Computed properties of ZrNbSi4 (F222)

ZrNbSi4 was derived from ZrTiSi4 (F222; itself made from TiSi2 by substitution) by replacing Ti by Nb.

Method
We optimised the atoms and lattice with plane-wave PBE in GPAW, keeping the symmetry. For comparison we relaxed it with the machine-learned potential PET-OMat-S.

Computing times, on virtual CPUs of a shared server
Method | k-points | One run
PBE (GPAW) | 10×10×10 | 3.2 min on 4 CPUs
PET-OMat-S | n/a | under 1 s on 1 CPU
One run is the wall time to compute the 6-atom cell from scratch, at fixed geometry with those k-points, plus any analysis of its bands, orbitals and charges, which differs between methods.

The density of states is a broadened average over interpolated bands, and can be 20% or more from the value at the Fermi level itself.

Structure
The crystal is orthorhombic (F222). Its primitive cell in POSCAR format:
ZrNbSi4
1.0
0 4.265 4.4161
2.4867 0 4.4161
2.4867 4.265 0
Si Nb Zr
4 1 1
Direct
0.8465 0.1535 0.8465
0.1535 0.8465 0.1535
0.0946 0.4054 0.0946
0.4054 0.0946 0.4054
0.75 0.75 0.75
0.5 0.5 0.5

Stability
At 0 K, PET-OMat-S finds no imaginary vibration in a supercell of 48 atoms.

Properties
Method | Formation energy (eV/atom) | Volume per atom (Å³) | Bulk modulus (GPa) | Density of states at E_F (states/eV per atom)
PBE | −0.556 | 15.61 | n/a | 0.23
PET-OMat-S | −0.535 | 15.65 | 143 | n/a

It has no band gap in PBE, and the states at the Fermi level are mainly Nb d, Zr d and Si p.